Trigonal In4P2BiSb from first principles

In4P2BiSb was built from In4P2AsSb (R3m; itself made from InAs by substitution) by replacing As by Bi.

Method
The geometry is from r2SCAN (VASP, 520 eV cutoff) under symmetry constraints. Values from PBEsol (VASP) and the machine-learned potential MACE-MPA-0 follow a separate relaxation.

Computing times, on virtual CPUs of a shared Intel Xeon server
Method | k-points | One run
r2SCAN (VASP) | 7×7×7 | 3.5 min on 6 CPUs
PBEsol (VASP) | 7×7×7 | 3.5 min on 2 CPUs
MACE-MPA-0 | n/a | under 1 s on 1 CPU
One run is the wall time to compute the 8-atom cell from scratch, at fixed geometry with those k-points, plus any analysis of its bands, orbitals and charges, which differs between methods.

The formation energy's elemental references include orthorhombic P.

Structure
The crystal is trigonal (R3m). Its primitive cell in fractional coordinates:
a, b, c = 4.429, 4.429, 14.821 Å; α, β, γ = 90°, 98.59°, 120°
P 0.503 0.7515 0.2546
P 0.4984 0.2492 0.7476
Bi 0.9976 0.9988 0.9964
In 0.3866 0.6933 0.0799
In 0.8696 0.4348 0.3044
In 0.3813 0.1906 0.5719
In 0.8643 0.9322 0.7965
Sb 0.9992 0.4996 0.4988

Stability
At 0 K, MACE-MPA-0 finds no imaginary vibration in a supercell of 32 atoms.

Properties
Formation energy (eV/atom): r2SCAN gives −0.184, PBEsol gives −0.033, MACE-MPA-0 gives −0.077
Volume per atom (Å³): r2SCAN gives 31.00, PBEsol gives 30.51, MACE-MPA-0 gives 31.96
Bulk modulus (GPa): MACE-MPA-0 gives 45

It has no band gap in r2SCAN.